Relaxed structures: Lu2GeSiO7

One point defect at a time was put into Lu2GeSiO7: O vacancy (site 1 of 5); O vacancy (site 2 of 5); H interstitial. The perfect cell has 33 atoms. Its lattice was held, and the atoms relaxed.

Lu2GeSiO7 (Cm), relaxed in HSE06:
{"group": "Cm", "cell": {"a": 6.824, "b": 8.964, "c": 4.845, "beta": 102.28}, "sites": [["Ge", "2a", 0.2754, 0.5, 0.5922], ["Lu", "4b", 0.4987, 0.192, 0.0012], ["O", "2a", 0.0105, 0, 0.5059], ["O", "2a", 0.1096, 0.5, 0.2673], ["O", "2a", 0.3933, 0, 0.7054], ["O", "4b", 0.2347, 0.1498, 0.2191], ["O", "4b", 0.2599, 0.3397, 0.7894], ["Si", "2a", 0.2244, 0, 0.4098]]}

A neutral O vacancy (site 1 of 5) in Lu2GeSiO7 (Cm), 33-atom cell, relaxed in HSE06:
32
Lattice="-5.8273 0 -4.6927 -4.4082 -4.4822 4.7665 -4.4082 4.4822 4.7665" pbc="T T T"
Ge -4.929 0.144 -2.797
O -6.39 -0.654 -1.908
Si -7.957 -0.168 -1.748
O -3.894 0.052 -1.295
O -8.122 1.24 -0.915
O -8.415 -1.474 -0.819
Lu -6.56 -2.605 -0.254
Lu -10.178 1.746 0.056
Lu -6.869 2.854 0.107
O -5.249 -1.431 0.996
O -8.84 3.111 1.048
O -5.45 1.439 1.084
O -9.814 -0.019 1.468
O -2.839 -0.027 1.472
Ge -5.689 -0.051 1.961
O -7.383 -0.319 2.275
Si -8.894 -0.077 2.815
O -4.933 -0.02 3.524
O -11.734 0.074 3.546
O -5.732 3.21 3.625
O -9.004 1.314 3.676
O -5.872 -3.082 3.757
O -9.25 -1.354 3.773
Lu -7.701 2.842 4.702
Lu -7.881 -2.78 4.799
Lu -4.533 -1.732 4.818
O -6.327 1.491 5.745
O -6.506 -1.383 5.809
O -10.781 0.195 6.111
Ge -6.731 0.093 6.706
O -8.401 0.259 7.13
Si -9.969 0.128 7.535

A neutral O vacancy (site 1 of 5) in Lu2GeSiO7 (Cm), 33-atom cell, relaxed in PBEsol:
32
Lattice="-5.7972 0 -4.695 -4.3836 -4.4521 4.7665 -4.3836 4.4521 4.7665" pbc="T T T"
Ge -4.897 0.162 -2.801
O -6.347 -0.666 -1.886
Si -7.925 -0.168 -1.749
O -3.844 0.054 -1.294
O -8.087 1.248 -0.911
O -8.379 -1.483 -0.814
Lu -6.522 -2.576 -0.26
Lu -10.122 1.746 0.047
Lu -6.837 2.831 0.108
O -5.196 -1.45 0.997
O -8.789 3.083 1.046
O -5.421 1.442 1.085
O -9.79 -0.015 1.457
O -2.834 -0.021 1.462
Ge -5.648 -0.061 1.962
O -7.352 -0.373 2.244
Si -8.858 -0.084 2.807
O -4.899 -0.024 3.539
O -11.654 0.074 3.558
O -5.693 3.176 3.623
O -8.943 1.315 3.671
O -5.854 -3.042 3.765
O -9.217 -1.366 3.776
Lu -7.653 2.818 4.696
Lu -7.844 -2.758 4.802
Lu -4.511 -1.728 4.821
O -6.273 1.512 5.747
O -6.469 -1.389 5.811
O -10.742 0.205 6.095
Ge -6.677 0.101 6.707
O -8.356 0.3 7.122
Si -9.928 0.137 7.529

A neutral O vacancy (site 1 of 5) in Lu2GeSiO7 (Cm), 33-atom cell, relaxed in r2SCAN:
32
Lattice="-5.8173 0 -4.6885 -4.3995 -4.4535 4.7609 -4.3995 4.4535 4.7609" pbc="T T T"
Ge -4.925 0.155 -2.794
O -6.374 -0.662 -1.893
Si -7.944 -0.171 -1.749
O -3.884 0.055 -1.296
O -8.11 1.237 -0.913
O -8.409 -1.477 -0.822
Lu -6.544 -2.579 -0.259
Lu -10.16 1.744 0.051
Lu -6.859 2.831 0.109
O -5.221 -1.439 1.001
O -5.441 1.433 1.088
O -8.821 3.09 1.052
O -9.805 -0.017 1.461
O -2.83 -0.022 1.464
Ge -5.676 -0.06 1.964
O -7.373 -0.354 2.253
Si -8.879 -0.083 2.804
O -4.929 -0.022 3.531
O -11.709 0.074 3.549
O -5.717 3.187 3.614
O -5.873 -3.049 3.748
O -8.976 1.309 3.665
O -9.244 -1.353 3.77
Lu -7.682 2.82 4.69
Lu -7.87 -2.757 4.796
Lu -4.525 -1.732 4.818
O -6.303 1.501 5.746
O -6.493 -1.379 5.808
O -10.765 0.201 6.094
Ge -6.713 0.1 6.703
O -8.385 0.283 7.117
Si -9.952 0.137 7.518

A neutral O vacancy (site 2 of 5) in Lu2GeSiO7 (Cm), 33-atom cell, relaxed in HSE06:
32
Lattice="-5.8273 0 -4.6927 -4.4082 -4.4822 4.7665 -4.4082 4.4822 4.7665" pbc="T T T"
Ge -4.666 0.125 -2.697
O -6.361 0.239 -2.3
Si -7.914 0.093 -1.869
O -3.86 0.201 -1.155
O -8.101 -1.28 -0.996
O -8.275 1.405 -0.951
Lu -6.749 -2.774 0.018
Lu -10.097 -1.746 -0.021
Lu -6.925 2.825 0.09
O -5.362 -1.418 1.005
O -8.72 -2.987 1.058
O -5.618 1.409 1.111
O -8.873 3.117 1.167
O -2.948 0.068 1.431
O -9.768 -0.007 1.45
Ge -5.771 -0.065 2.021
O -7.406 -0.311 2.544
Si -8.975 -0.048 2.88
O -11.828 0.01 3.498
O -4.862 0.003 3.493
O -9.152 1.346 3.728
O -9.374 -1.337 3.808
O -5.763 3.185 3.756
Lu -4.426 1.742 4.784
Lu -7.761 2.858 4.754
Lu -8.057 -2.606 5.054
O -6.224 -1.541 5.615
O -6.469 1.369 5.731
O -10.76 0.042 6.218
Ge -6.675 -0.137 6.595
O -8.357 -0.681 6.744
Si -9.725 0.022 7.556

A neutral O vacancy (site 2 of 5) in Lu2GeSiO7 (Cm), 33-atom cell, relaxed in PBEsol:
32
Lattice="-5.7972 0 -4.695 -4.3836 -4.4521 4.7665 -4.3836 4.4521 4.7665" pbc="T T T"
Ge -4.621 0.135 -2.694
O -6.327 0.277 -2.314
Si -7.882 0.102 -1.876
O -3.819 0.214 -1.139
O -8.054 -1.279 -0.995
O -8.247 1.419 -0.951
Lu -6.708 -2.748 0.01
Lu -10.039 -1.745 -0.031
Lu -6.898 2.803 0.091
O -5.314 -1.431 1.001
O -8.656 -2.939 1.053
O -5.601 1.414 1.119
O -8.827 3.08 1.172
O -9.73 -0.011 1.437
O -2.956 0.068 1.422
Ge -5.729 -0.074 2.028
O -7.362 -0.374 2.564
Si -8.936 -0.059 2.878
O -11.759 0.017 3.507
O -4.814 0.006 3.507
O -9.096 1.347 3.727
O -9.35 -1.351 3.811
O -5.732 3.162 3.761
Lu -7.716 2.837 4.748
Lu -4.405 1.742 4.787
Lu -8.023 -2.576 5.061
O -6.177 -1.559 5.606
O -6.424 1.38 5.727
O -10.729 0.047 6.214
Ge -6.622 -0.14 6.59
O -8.318 -0.698 6.712
Si -9.673 0.036 7.552

A neutral O vacancy (site 2 of 5) in Lu2GeSiO7 (Cm), 33-atom cell, relaxed in r2SCAN:
32
Lattice="-5.8173 0 -4.6885 -4.3995 -4.4535 4.7609 -4.3995 4.4535 4.7609" pbc="T T T"
Ge -4.652 0.134 -2.688
O -6.348 0.262 -2.303
Si -7.902 0.1 -1.874
O -3.846 0.21 -1.145
O -8.084 -1.272 -0.999
O -8.271 1.411 -0.956
Lu -6.734 -2.748 0.013
Lu -10.079 -1.751 -0.034
Lu -6.92 2.805 0.092
O -5.341 -1.415 1
O -8.691 -2.95 1.062
O -5.619 1.408 1.12
O -8.857 3.093 1.174
O -9.748 -0.01 1.439
O -2.948 0.068 1.424
Ge -5.76 -0.071 2.026
O -7.389 -0.349 2.557
Si -8.96 -0.058 2.871
O -11.813 0.016 3.499
O -4.847 0.003 3.496
O -9.131 1.339 3.72
O -9.377 -1.342 3.799
O -5.753 3.167 3.751
Lu -7.745 2.836 4.743
Lu -4.418 1.738 4.781
Lu -8.05 -2.579 5.054
O -6.201 -1.55 5.609
O -6.453 1.366 5.723
O -10.744 0.048 6.21
Ge -6.656 -0.143 6.586
O -8.343 -0.692 6.717
Si -9.7 0.028 7.542

A neutral H interstitial in Lu2GeSiO7 (Cm), 33-atom cell, spin-polarized, relaxed in HSE06:
34
Lattice="-5.8273 0 -4.6927 -4.4082 -4.4822 4.7665 -4.4082 4.4822 4.7665" pbc="T T T"
Ge -4.695 -0.002 -2.763
O -6.432 -0.014 -2.533
Si -7.906 -0.002 -1.859
O -3.986 0 -1.174
O -8.105 -1.319 -0.907
O -8.101 1.317 -0.91
Lu -6.714 -2.763 0.146
Lu -6.714 2.767 0.144
O -8.753 -3.039 1.089
O -8.749 3.038 1.087
O -5.111 -1.788 1.248
H -7.646 0.005 1.221
O -5.115 1.786 1.245
O -9.871 0 1.435
O -3.077 0 1.498
Ge -5.236 -0.002 1.782
O -7.501 0.006 2.177
Si -9.055 0.002 2.838
O -4.89 0.001 3.522
O -11.565 0.002 3.595
O -9.165 -1.344 3.729
O -9.169 1.35 3.727
O -5.763 -3.165 3.799
O -5.761 3.163 3.797
Lu -4.377 -1.738 4.726
Lu -4.375 1.738 4.726
Lu -7.753 -2.695 4.756
Lu -7.751 2.695 4.754
O -6.35 -1.433 5.814
O -6.349 1.432 5.811
O -10.716 0.002 6.268
Ge -6.605 0.001 6.773
O -8.266 -0.001 7.317
Si -9.849 0 7.653

A neutral H interstitial in Lu2GeSiO7 (Cm), 33-atom cell, spin-polarized, relaxed in PBEsol:
34
Lattice="-5.7972 0 -4.695 -4.3836 -4.4521 4.7665 -4.3836 4.4521 4.7665" pbc="T T T"
Ge -4.645 0 -2.76
O -6.394 0 -2.553
Si -7.867 -0.001 -1.863
O -3.957 0 -1.151
O -8.064 -1.322 -0.9
O -8.064 1.321 -0.899
Lu -6.676 -2.74 0.138
Lu -6.677 2.74 0.137
O -8.687 -2.997 1.085
H -7.645 0.005 1.146
O -8.687 2.997 1.084
O -5.096 -1.802 1.257
O -5.1 1.797 1.254
O -9.843 0 1.422
O -3.065 0 1.488
Ge -5.243 -0.002 1.799
O -7.458 0.005 2.114
Si -9.014 0.001 2.83
O -4.867 0 3.548
O -11.456 0.001 3.598
O -9.1 -1.354 3.727
O -9.102 1.357 3.726
O -5.745 -3.128 3.801
O -5.745 3.127 3.8
Lu -4.353 -1.739 4.726
Lu -4.353 1.738 4.726
Lu -7.715 -2.681 4.771
Lu -7.715 2.68 4.77
O -6.302 -1.453 5.823
O -6.302 1.452 5.822
O -10.674 0 6.258
Ge -6.542 0 6.774
O -8.204 -0.001 7.349
Si -9.803 0 7.65

A neutral H interstitial in Lu2GeSiO7 (Cm), 33-atom cell, spin-polarized, relaxed in r2SCAN:
34
Lattice="-5.8173 0 -4.6885 -4.3995 -4.4535 4.7609 -4.3995 4.4535 4.7609" pbc="T T T"
Ge -4.68 -0.002 -2.759
O -6.421 -0.012 -2.552
Si -7.892 -0.003 -1.871
O -3.985 0.001 -1.163
O -8.096 -1.32 -0.918
O -8.089 1.315 -0.917
Lu -6.7 -2.734 0.146
Lu -6.7 2.739 0.145
O -8.728 -3.007 1.089
O -8.725 3.005 1.087
H -7.629 0.009 1.199
O -5.091 -1.804 1.275
O -5.098 1.798 1.27
O -9.854 0.001 1.422
O -3.075 0 1.485
Ge -5.235 -0.003 1.773
O -7.479 0.005 2.158
Si -9.036 0.003 2.825
O -4.897 0 3.515
O -11.535 0.003 3.601
O -9.147 -1.344 3.718
O -9.15 1.35 3.717
O -5.765 -3.138 3.796
O -5.765 3.137 3.794
Lu -4.37 -1.733 4.713
Lu -4.369 1.734 4.712
Lu -7.739 -2.672 4.755
Lu -7.738 2.673 4.753
O -6.33 -1.436 5.818
O -6.331 1.435 5.815
O -10.698 0.001 6.255
Ge -6.588 0.001 6.776
O -8.246 -0.004 7.332
Si -9.836 0 7.642
